Crystal record: Mg2ZnSnSe4 (I-42m)

This crystal was modelled from Cd3SnSe4 (I-42m) by replacing Cd by Zn, then replacing 66.7% of the Zn by Mg in an ordered pattern.

Method
Structure relaxed by PBEsol in the program VASP. Relaxed separately: the hybrid HSE06 (VASP), the machine-learned potential PET-OMAD-S and SCAN+rVV10 (VASP).

Computing times, on virtual CPUs of a shared Intel Xeon server
Method | k-points | One run
PBEsol (VASP) | 6×6×6 | 2.7 min on 1 CPU
SCAN+rVV10 (VASP) | 6×6×6 | 6.8 min on 16 CPUs
HSE06 (VASP) | 3×3×3 | 2.5 min on 16 CPUs
PET-OMAD-S | n/a | under 1 s on 1 CPU
One run is the wall time to compute the 8-atom cell from scratch, at fixed geometry with those k-points, plus any analysis of its bands, orbitals and charges, which differs between methods. Semilocal runs correct the energies, forces and stresses of HSE06 (VASP) for a coarse k-mesh, and a single run's time leaves them out.

SCAN+rVV10 is the meta-GGA SCAN with nonlocal correlation for dispersion forces. SCAN+rVV10 typically makes a semiconductor's gap 0.8 eV too narrow. The HSE06 k-mesh is coarse, which can put its gap about 0.05 eV off.

Structure
The crystal is tetragonal (I-42m). Its primitive cell in extended XYZ format, in Å:
8
Lattice="-3.0935 3.0935 5.7418 3.0935 -3.0935 5.7418 3.0935 3.0935 -5.7418" pbc="T T T"
Se -1.733 1.733 7.255
Se 1.733 1.733 4.228
Se 1.733 -1.733 7.255
Se 1.361 1.361 -1.514
Zn 0 0 0
Mg 3.094 0 2.871
Mg 0 3.094 2.871
Sn 0 0 5.742

Mg has 4 Se at 2.59 Å; Zn has 4 Se at 2.45 Å; Sn has 4 Se at 2.88 Å.

Stability
At 0 K, PBEsol finds almost no stiffness against one strain.

Properties
Property | PBEsol | HSE06 | PET-OMAD-S | SCAN+rVV10
Band gap (eV) | 0.80 | 1.49 | n/a | 1.03
Formation energy (eV/atom) | −0.765 | −0.913 | −0.770 | −0.879
Volume per atom (Å³) | 27.47 | 28.01 | 27.41 | 27.37
Mean static permittivity | 12.2 | n/a | n/a | n/a
Harmonic-mean electron mass (m_e) | 0.540 | 0.559 | n/a | n/a
Harmonic-mean hole mass (m_e) | 0.67 | 0.67 | n/a | n/a
Mean electronic permittivity | 7.43 | n/a | n/a | n/a

In PBEsol the gap is indirect; the valence edge is mainly Se p and Sn s; the conduction edge is mainly Sn p and Se p. Local-orbital PBEsol in the program GPAW disagrees on the harmonic-mean electron mass, giving 0.842 m_e.